Relaxed structures: Pb2SSe

Hydrostatic pressure was applied to Pb2SSe. The atoms and the lattice relaxed at each pressure.

Pb2SSe (R-3m), at 1 GPa, relaxed in PBEsol (Quantum ESPRESSO):
{"group": "R-3m", "cell": {"a": 4.217, "c": 20.653}, "sites": [["Pb", "6c", 0, 0, 0.2467], ["S", "3b", 0, 0, 0.5], ["Se", "3a", 0, 0, 0]]}

Pb2SSe (R-3m), at 2 GPa, relaxed in PBEsol (Quantum ESPRESSO):
{"group": "R-3m", "cell": {"a": 4.196, "c": 20.54}, "sites": [["Pb", "6c", 0, 0, 0.2467], ["S", "3b", 0, 0, 0.5], ["Se", "3a", 0, 0, 0]]}
